Relaxed structures: NbSe2

The amount of Bi in a sheet of NbSe2 was varied, by putting it in place of one Nb atom in cells of 36, 21 and 12 atoms. In each cell the atoms and the in-plane lattice relaxed.

A sheet of NbSe2, relaxed in WC (GPAW):
3
Lattice="3.4277 0 0 -1.7139 2.9685 0 0 0 16.3553" pbc="T T F"
Se 0 1.979 6.507
Nb 0 0 8.178
Se 0 1.979 9.848

Bi substituting for Nb in a sheet of NbSe2, 8.33% Bi, relaxed in PBE (VASP):
36
Lattice="0 12.194 0 -10.5603 -6.097 0 0 0 16.3553" pbc="T T F"
Se -1.99 -1.149 6.407
Se 0 2.298 6.407
Se -8.57 4.948 6.407
Se -5.351 -1.057 6.498
Se -8.8 -0.935 6.498
Se -6.97 1.992 6.498
Se -5.21 5.04 6.498
Se -1.76 5.162 6.498
Se -3.59 8.089 6.498
Se -7.108 -4.104 6.563
Se -3.452 1.993 6.563
Se 0 8.208 6.563
Nb -5.296 -3.058 8.178
Nb -8.855 -2.935 8.178
Nb -3.591 -0.104 8.178
Nb -7.04 0 8.178
Bi 0 0 8.178
Nb -8.675 3.039 8.178
Nb -5.264 3.039 8.178
Nb -1.705 3.162 8.178
Nb -6.97 5.993 8.178
Nb -3.52 6.097 8.178
Nb 0 6.116 8.178
Nb -1.886 9.136 8.178
Se -7.108 -4.104 9.792
Se -3.452 1.993 9.792
Se 0 8.208 9.792
Se -5.351 -1.057 9.857
Se -1.99 -1.149 9.948
Se -8.8 -0.935 9.857
Se -6.97 1.992 9.857
Se 0 2.298 9.948
Se -8.57 4.948 9.948
Se -5.21 5.04 9.857
Se -1.76 5.162 9.857
Se -3.59 8.089 9.857

Bi substituting for Nb in a sheet of NbSe2, 14.3% Bi, relaxed in PBE (VASP):
21
Lattice="-8.9159 3.0885 0 1.7832 -9.2656 0 0 0 16.3553" pbc="T T F"
Se -1.684 -7.238 6.527
Se -3.643 -4.189 6.527
Se -0.023 -4.016 6.527
Se -7.151 -3.838 6.468
Se -2.016 -1.185 6.468
Se -5.35 -1.03 6.486
Se -6.881 1.935 6.468
Nb -3.462 -6.206 8.178
Nb -0.027 -6.072 8.178
Nb -1.861 -3.164 8.178
Nb -5.348 -3.012 8.178
Nb -7.067 -0.039 8.178
Nb -3.633 -0.037 8.178
Bi 0 0 8.178
Se -1.684 -7.238 9.828
Se -3.643 -4.189 9.828
Se -0.023 -4.016 9.828
Se -7.151 -3.838 9.887
Se -2.016 -1.185 9.887
Se -5.35 -1.03 9.869
Se -6.881 1.935 9.887

Bi substituting for Nb in a sheet of NbSe2, 25% Bi, relaxed in PBE (VASP):
12
Lattice="7.2553 0 0 -3.6277 6.2833 0 0 0 16.3553" pbc="T T F"
Se 0 2.291 6.444
Se -1.644 5.138 6.444
Se 1.644 5.138 6.444
Se 3.628 2.094 6.586
Bi 0 0 8.178
Nb -1.736 3.187 8.178
Nb 1.736 3.187 8.178
Nb 0 6.193 8.178
Se 3.628 2.094 9.77
Se 0 2.291 9.911
Se -1.644 5.138 9.911
Se 1.644 5.138 9.911

Bi substituting for Nb in a sheet of NbSe2, 25% Bi, relaxed in WC (GPAW):
12
Lattice="7.1431 0 0 -3.5716 6.1861 0 0 0 16.3553" pbc="T T F"
Se 0 2.259 6.453
Se -1.615 5.057 6.453
Se 1.615 5.057 6.453
Se 3.572 2.062 6.589
Bi 0 0 8.178
Nb -1.718 3.132 8.178
Nb 1.718 3.132 8.178
Nb 0 6.108 8.178
Se 3.572 2.062 9.766
Se 0 2.259 9.903
Se -1.615 5.057 9.903
Se 1.615 5.057 9.903

Bi substituting for Nb in a sheet of NbSe2, 25% Bi, relaxed in r2SCAN (VASP):
12
Lattice="7.2598 0 0 -3.6299 6.2872 0 0 0 16.3553" pbc="T T F"
Se 0 2.275 6.459
Se -1.66 5.15 6.459
Se 1.66 5.15 6.459
Se 3.63 2.096 6.605
Bi 0 0 8.178
Nb -1.716 3.201 8.178
Nb 1.716 3.201 8.178
Nb 0 6.173 8.178
Se 3.63 2.096 9.75
Se 0 2.275 9.896
Se -1.66 5.15 9.896
Se 1.66 5.15 9.896
